Relaxed structures: SnSSe

In SnSSe, every Sn atom was replaced by Ge, Mo or Hf. Each began in the structure of SnSSe, and the atoms and the lattice relaxed within its symmetry.

SnSSe (P21/m), relaxed in r2SCAN+rVV10 (our DFT code):
{"group": "P2_1/m", "cell": {"a": 6.133, "b": 3.746, "c": 6.476, "beta": 90.59}, "sites": [["S", "2e", 0.2366, 0.25, 0.5832], ["Se", "2e", 0.2592, 0.75, 0.0877], ["Sn", "2e", 0.003, 0.75, 0.7462]]}

SnSSe (P21/m), relaxed in rVV10 (our DFT code):
{"group": "P2_1/m", "cell": {"a": 5.971, "b": 3.841, "c": 6.636, "beta": 90.61}, "sites": [["S", "2e", 0.2475, 0.25, 0.5818], ["Se", "2e", 0.2719, 0.75, 0.0889], ["Sn", "2e", 0.0049, 0.75, 0.7457]]}

SnSSe (P21/m), relaxed in rev-vdW-DF2 (CP2K):
{"group": "P2_1/m", "cell": {"a": 5.924, "b": 3.841, "c": 6.636, "beta": 90.61}, "sites": [["S", "2e", 0.2511, 0.25, 0.5811], ["Se", "2e", 0.2729, 0.75, 0.0898], ["Sn", "2e", 0.0064, 0.75, 0.7463]]}

GeSSe (P21/m), relaxed in r2SCAN+rVV10 (our DFT code):
{"group": "P2_1/m", "cell": {"a": 6.055, "b": 3.511, "c": 6.06, "beta": 90.68}, "sites": [["Ge", "2e", 0.0012, 0.75, 0.7443], ["S", "2e", 0.226, 0.25, 0.5826], ["Se", "2e", 0.2482, 0.75, 0.0879]]}

GeSSe (P21/m), relaxed in rVV10 (our DFT code):
{"group": "P2_1/m", "cell": {"a": 5.941, "b": 3.591, "c": 6.217, "beta": 90.81}, "sites": [["Ge", "2e", 0.0052, 0.75, 0.7431], ["S", "2e", 0.2366, 0.25, 0.5799], ["Se", "2e", 0.2605, 0.75, 0.0895]]}

GeSSe (P21/m), relaxed in rev-vdW-DF2 (CP2K):
{"group": "P2_1/m", "cell": {"a": 5.925, "b": 3.566, "c": 6.176, "beta": 90.86}, "sites": [["Ge", "2e", 0.0059, 0.75, 0.7439], ["S", "2e", 0.2378, 0.25, 0.5802], ["Se", "2e", 0.2601, 0.75, 0.0902]]}

MoSSe (P21/m), relaxed in r2SCAN+rVV10 (our DFT code):
{"group": "P2_1/m", "cell": {"a": 5.905, "b": 3.229, "c": 6.203, "beta": 90.47}, "sites": [["Mo", "2e", 0.3116, 0.75, 0.0123], ["S", "2e", 0.4168, 0.25, 0.2736], ["Se", "2e", 0.0724, 0.25, 0.7698]]}

MoSSe (P21/m), relaxed in rVV10 (our DFT code):
{"group": "P2_1/m", "cell": {"a": 6.016, "b": 3.281, "c": 6.127, "beta": 90.6}, "sites": [["Mo", "2e", 0.312, 0.75, 0.012], ["S", "2e", 0.4168, 0.25, 0.2792], ["Se", "2e", 0.0713, 0.25, 0.7638]]}

HfSSe (P21/m), relaxed in r2SCAN+rVV10 (our DFT code):
{"group": "P2_1/m", "cell": {"a": 6.099, "b": 3.691, "c": 6.388, "beta": 90.73}, "sites": [["Hf", "2e", 0.0034, 0.75, 0.7452], ["S", "2e", 0.2329, 0.25, 0.5863], ["Se", "2e", 0.2584, 0.75, 0.0867]]}

HfSSe (P21/m), relaxed in rVV10 (our DFT code):
{"group": "P2_1/m", "cell": {"a": 6.083, "b": 3.731, "c": 6.456, "beta": 90.84}, "sites": [["Hf", "2e", 0.0044, 0.75, 0.7451], ["S", "2e", 0.2365, 0.25, 0.5867], ["Se", "2e", 0.2637, 0.75, 0.0875]]}

MoSSe (P21/m), held on the lattice of SnSSe, spin-polarized, relaxed in r2SCAN+rVV10 (our DFT code):
{"group": "P2_1/m", "cell": {"a": 6.132, "b": 3.747, "c": 6.475, "beta": 90.6}, "sites": [["Mo", "2e", 0.0161, 0.75, 0.7715], ["S", "2e", 0.1903, 0.25, 0.5898], ["Se", "2e", 0.2545, 0.75, 0.0894]]}

MoSSe (P21/m), held on the lattice of SnSSe, spin-polarized, relaxed in rVV10 (our DFT code):
{"group": "P2_1/m", "cell": {"a": 5.971, "b": 3.842, "c": 6.635, "beta": 90.64}, "sites": [["Mo", "2e", 0.0205, 0.75, 0.7715], ["S", "2e", 0.1942, 0.25, 0.5941], ["Se", "2e", 0.2614, 0.75, 0.0887]]}
